Relaxed structures: AuCu2

A uniaxial stress strained AuCu2 along [0001]. Positive strain is tensile. Indices refer to the conventional cell of the ordered crystal (P-3m1). On the cubic axes of the simpler crystal in which Cu and Au aren't told apart, [0001] is of the type <111>. The atoms and the rest of the lattice relaxed, so that the only stress is the imposed one.

AuCu2 (P-3m1), relaxed in LDA (VASP):
{"group": "P-3m1", "cell": {"a": 2.72, "c": 6.203}, "sites": [["Au", "1a", 0, 0, 0], ["Cu", "2d", "1/3", "2/3", 0.6505]]}

AuCu2 (P-3m1), -1% uniaxial strain along [0001], relaxed in LDA (VASP):
{"group": "P-3m1", "cell": {"a": 2.728, "c": 6.141}, "sites": [["Au", "1a", 0, 0, 0], ["Cu", "2d", "1/3", "2/3", 0.6506]]}

AuCu2 (P-3m1), -2% uniaxial strain along [0001], relaxed in LDA (VASP):
{"group": "P-3m1", "cell": {"a": 2.738, "c": 6.079}, "sites": [["Au", "1a", 0, 0, 0], ["Cu", "2d", "1/3", "2/3", 0.6507]]}

AuCu2 (P-3m1), -3% uniaxial strain along [0001], relaxed in LDA (VASP):
{"group": "P-3m1", "cell": {"a": 2.748, "c": 6.017}, "sites": [["Au", "1a", 0, 0, 0], ["Cu", "2d", "1/3", "2/3", 0.6508]]}

AuCu2 (P-3m1), -3% uniaxial strain along [0001], other dimensions held, relaxed in LDA (VASP):
{"group": "P-3m1", "cell": {"a": 2.72, "c": 6.017}, "sites": [["Au", "1a", 0, 0, 0], ["Cu", "2d", "1/3", "2/3", 0.6506]]}
